Computed properties of HfV2N (P4/nmm)

This crystal was built from HfTa2N (P4/nmm) by replacing Ta by V.

The geometry is from r2SCAN (our DFT code, 500 eV cutoff) under symmetry constraints. Values from PBEsol (our DFT code) follow a separate relaxation.

Computing times, on virtual CPUs of a shared AMD EPYC server
Method | k-points | One run
r2SCAN (our DFT code) | 11×11×4 | 42 s on 1 CPU
PBEsol (our DFT code) | 11×11×4 | 29 s on 1 CPU
r2SCAN+SOC (VASP) | 11×11×4 | not given
MS1 (VASP) | 11×11×4 | not given
r2SCAN+D3(BJ) (our DFT code) | 11×11×4 | 22 s on 1 CPU
HSE06 (our DFT code) | 9×9×3 | 49 s on 4 CPUs
PBEsol+DMFT (w2dynamics) | 14×14×4 | not given
One run is the wall time to compute the 8-atom cell from scratch, at fixed geometry with those k-points, plus any analysis of its bands, orbitals and charges, which differs between methods. DMFT's k-points and times are for primitive cells, which can have fewer atoms, and one run covers its bands and all the iterations of its loop.

The resistivity is only the part that phonons cause in a perfect, ordered crystal, by the Boltzmann equation with harmonic phonons and no thermal expansion. In tests, half of 74 compounds measured 1.1 to 2 times r2SCAN's value, or 1.2 to 2.1 times PBEsol's, in part from their defects. A quarter measured more, carbides often several times as much, and a few about a third less than was computed. Spin-orbit coupling is left out, and can matter with Hf: in tests with Ta, W, Re, Ir and Pt, leaving it out put the resistivity 4 to 36% low. With a mean free path under about 3 nm a real metal's resistivity begins to saturate. That is left out, and may be why PBEsol puts titanium's and vanadium's about 25% high. The mean over directions is the inverse of the mean conductivity, and is near a polycrystal's value.

The crystal is tetragonal (P4/nmm). Its primitive cell in fractional coordinates:
a, b, c = 3.173, 3.173, 10.126 Å; α, β, γ = 90°, 90°, 90°
N 0.5 0 0.8944
N 0 0.5 0.1056
Hf 0.5 0 0.1152
Hf 0 0.5 0.8848
V 0.5 0 0.424
V 0 0.5 0.576
V 0.5 0 0.6928
V 0 0.5 0.3072

Property | r2SCAN | PBEsol
Formation energy (eV/atom) | −0.972 | −0.947
Volume per atom (Å³) | 12.74 | 12.51
Resistivity from phonons at 300 K (mean over directions), in μΩ cm | n/a | 48.4
Bulk modulus (GPa) | n/a | 228

It has no band gap in r2SCAN, and the states at the Fermi level are mainly V d. It has none in HSE06 either. Dynamical mean-field theory (PBEsol+DMFT in w2dynamics; U = 5.8 eV and J = 0.64 eV on V d; a static U of 6 eV on N p) describes the paramagnet at 600 K. Such results depend on U and J, and some true Mott insulators stay metals. The paramagnet is a Fermi liquid. It has a mass enhancement of 1.3 and no large unscreened d moment.

At 0 K, r2SCAN finds an imaginary vibration in a supercell of 256 atoms, which may only come from too few k-points, though PBEsol finds no imaginary vibration in a supercell of 256 atoms.